Relaxed structures: YZr5Zn6

One point defect at a time was put into YZr5Zn6: Zn vacancy (next to 1 Y, 6 Zn and 7 Zr); Zr vacancy (site 1 of 3); Zn-on-Zr antisite (site 2 of 3). The perfect cell has 24 atoms. Its lattice was held, and the atoms relaxed.

YZr5Zn6 (Immm), relaxed in PBEsol:
{"group": "Immm", "cell": {"a": 4.703, "b": 6.648, "c": 14.11}, "sites": [["Y", "2a", 0, 0, 0], ["Zn", "4h", 0, 0.239, 0.5], ["Zn", "8l", 0, 0.2553, 0.1694], ["Zr", "2d", 0, 0.5, 0], ["Zr", "4i", 0, 0, 0.3324], ["Zr", "4j", 0, 0.5, 0.3339]]}

A neutral Zn vacancy (next to 1 Y, 6 Zn and 7 Zr) in YZr5Zn6 (Immm), 24-atom cell, relaxed in r2SCAN (doubtful: the result may have an error that comes from the set-up or the analysis):
23
Lattice="4.7481 6.7183 0 4.7481 -6.7183 0 -2.3741 -3.3592 -7.1243" pbc="T T T"
Zr 2.382 -6.736 -7.098
Zn -0.006 -5.104 -7.103
Y 2.388 -3.359 -7.112
Y 7.109 -3.293 -7.022
Zr 4.668 -6.755 -4.75
Zn 2.352 -5.058 -4.703
Zr 4.785 -3.374 -4.733
Zr -0.036 -3.316 -4.737
Zn 2.379 -1.611 -4.702
Zr 4.835 -0.077 -4.749
Zn 2.401 1.598 -4.699
Zr 7.118 -3.303 -2.463
Zn 4.745 -5.026 -2.402
Zr 2.375 -3.365 -2.386
Zn 0.014 -1.687 -2.382
Zn 4.727 -1.715 -2.406
Zr 7.137 -0.056 -2.439
Zr 2.356 0.009 -2.358
Zn 4.744 1.695 -2.438
Zn 7.13 -1.756 -0.024
Zn 7.109 1.747 -0.032
Zn 2.387 1.778 -0.037
Zr 4.742 3.378 -0.005

A neutral Zn vacancy (next to 1 Y, 6 Zn and 7 Zr) in YZr5Zn6 (Immm), 24-atom cell, relaxed in PBEsol (doubtful: the result may have an error that comes from the set-up or the analysis):
23
Lattice="4.7027 6.648 0 4.7027 -6.648 0 -2.3513 -3.324 -7.0549" pbc="T T T"
Zr 2.358 -6.667 -7.014
Zn -0.007 -5.048 -7.02
Y 2.363 -3.324 -7.046
Y 7.042 -3.258 -6.944
Zr 4.626 -6.673 -4.702
Zn 2.319 -4.987 -4.659
Zr -0.039 -3.265 -4.69
Zr 4.739 -3.344 -4.687
Zn 2.357 -1.595 -4.662
Zr 4.793 -0.088 -4.7
Zn 2.392 1.564 -4.66
Zr 7.049 -3.269 -2.453
Zn 4.699 -4.973 -2.364
Zr 2.351 -3.324 -2.359
Zn 4.679 -1.704 -2.368
Zr 7.068 -0.056 -2.426
Zn 4.698 1.675 -2.421
Zn 0.015 -1.662 -2.346
Zr 2.334 0.005 -2.331
Zn 2.366 1.762 -0.05
Zn 7.063 -1.736 -0.037
Zn 7.038 1.72 -0.043
Zr 4.698 3.337 -0.011

A neutral Zr vacancy (site 1 of 3) in YZr5Zn6 (Immm), 24-atom cell, relaxed in r2SCAN:
{"group": "C2/m", "cell": {"a": 8.227, "b": 14.249, "c": 8.227, "beta": 109.5}, "sites": [["Y", "4i", 0.2478, 0, 0.2476], ["Zn", "4i", 0.126, 0.5, 0.3416], ["Zn", "4i", 0.1526, 0, 0.8723], ["Zn", "8j", 0.1121, 0.3388, 0.8826], ["Zn", "8j", 0.1225, 0.1711, 0.3824], ["Zr", "2c", 0, 0, 0.5], ["Zr", "4g", 0, 0.1664, 0], ["Zr", "4h", 0, 0.3393, 0.5], ["Zr", "8j", 0.2482, 0.17, 0.7534]]}

A neutral Zr vacancy (site 1 of 3) in YZr5Zn6 (Immm), 24-atom cell, relaxed in PBEsol:
{"group": "C2/m", "cell": {"a": 8.143, "b": 14.11, "c": 8.143, "beta": 109.45}, "sites": [["Y", "4i", 0.2331, 0.5, 0.7526], ["Zn", "4i", 0.115, 0, 0.8177], ["Zn", "4i", 0.1729, 0.5, 0.3822], ["Zn", "8j", 0.1037, 0.1491, 0.3866], ["Zn", "8j", 0.1241, 0.3259, 0.8884], ["Zr", "2b", 0, 0.5, 0], ["Zr", "4g", 0, 0.1549, 0], ["Zr", "4h", 0, 0.3308, 0.5], ["Zr", "8j", 0.2409, 0.3248, 0.2534]]}

A neutral Zn-on-Zr antisite (site 2 of 3) in YZr5Zn6 (Immm), 24-atom cell, relaxed in r2SCAN:
24
Lattice="4.7481 6.7183 0 4.7481 -6.7183 0 -2.3741 -3.3592 -7.1243" pbc="T T T"
Zr 2.317 -6.669 -7.105
Zn 4.785 -5.176 -7.098
Zn -0.037 -1.543 -7.098
Zr 2.431 -0.05 -7.105
Zr 0.061 -3.405 -4.757
Zr 4.687 -3.313 -4.757
Zr 4.748 0 -4.755
Zn 7.151 -1.676 -4.729
Zr 0 0 -4.687
Zn 2.345 1.676 -4.729
Zn 2.398 -5.01 -4.584
Zn 2.351 -1.708 -4.584
Zn 4.632 -4.904 -2.395
Zn 2.374 -3.359 -2.401
Zn 0.116 -1.815 -2.395
Zn 4.642 -1.789 -2.41
Zr 2.386 0.016 -2.372
Zr 7.11 -0.016 -2.372
Zn 4.854 1.789 -2.41
Zr 2.374 3.359 -2.407
Zn 2.341 -1.807 -0.168
Zn 7.155 1.807 -0.168
Y 0 0 -0.004
Y 4.748 0 0

A neutral Zn-on-Zr antisite (site 2 of 3) in YZr5Zn6 (Immm), 24-atom cell, relaxed in PBEsol:
24
Lattice="4.7027 6.648 0 4.7027 -6.648 0 -2.3513 -3.324 -7.0549" pbc="T T T"
Y 2.351 -3.324 -7.052
Zr 2.304 -6.592 -7.008
Zn 4.744 -5.124 -7.011
Zn -0.041 -1.524 -7.011
Zr 2.398 -0.056 -7.008
Zr 0.046 -3.385 -4.73
Zr 4.657 -3.263 -4.73
Zn 7.092 -1.678 -4.696
Zr 4.703 0 -4.713
Zn 2.313 1.678 -4.696
Zr 0 0 -4.619
Zn 2.381 -4.944 -4.518
Zn 2.321 -1.704 -4.518
Zn 4.56 -4.828 -2.372
Zn 2.351 -3.324 -2.389
Zn 0.142 -1.82 -2.372
Zn 4.571 -1.785 -2.381
Zr 7.035 -0.058 -2.354
Zr 2.371 0.058 -2.354
Zn 4.834 1.785 -2.381
Zr 2.351 3.324 -2.371
Zn 2.317 -1.796 -0.199
Zn 7.088 1.796 -0.199
Y 0 0 -0.033
